Relaxed structures: VMnP

Biaxial strain was applied to VMnP in the (110) plane. Positive strain is tensile. Indices refer to the conventional cell of the ordered crystal (P4/nmm). The atoms and the rest of the lattice relaxed, so that the only stress is the imposed one.

VMnP (P4/nmm), +1% biaxial strain in the (110) plane, spin-polarized, relaxed in PBE (Quantum ESPRESSO):
{"group": "Cmme", "cell": {"a": 4.873, "b": 4.945, "c": 6.123}, "sites": [["Mn", "4a", 0.25, 0, 0], ["P", "4g", 0, 0.25, 0.7393], ["V", "4g", 0, 0.25, 0.3435]]}

VMnP (P4/nmm), +2% biaxial strain in the (110) plane, spin-polarized, relaxed in PBE (Quantum ESPRESSO):
{"group": "Cmme", "cell": {"a": 4.853, "b": 4.994, "c": 6.183}, "sites": [["Mn", "4a", 0.25, 0, 0], ["P", "4g", 0, 0.25, 0.7397], ["V", "4g", 0, 0.25, 0.3438]]}

VMnP (P4/nmm), +3% biaxial strain in the (110) plane, spin-polarized, relaxed in PBE (Quantum ESPRESSO) (doubtful):
{"group": "Cmme", "cell": {"a": 4.836, "b": 5.043, "c": 6.244}, "sites": [["Mn", "4a", 0.25, 0, 0], ["P", "4g", 0, 0.25, 0.7401], ["V", "4g", 0, 0.25, 0.344]]}

VMnP (P4/nmm), +3% biaxial strain in the (110) plane, other dimensions held, spin-polarized, relaxed in PBE (Quantum ESPRESSO) (doubtful):
{"group": "Cmme", "cell": {"a": 4.896, "b": 5.043, "c": 6.244}, "sites": [["Mn", "4a", 0.25, 0, 0], ["P", "4g", 0, 0.25, 0.7402], ["V", "4g", 0, 0.25, 0.3434]]}
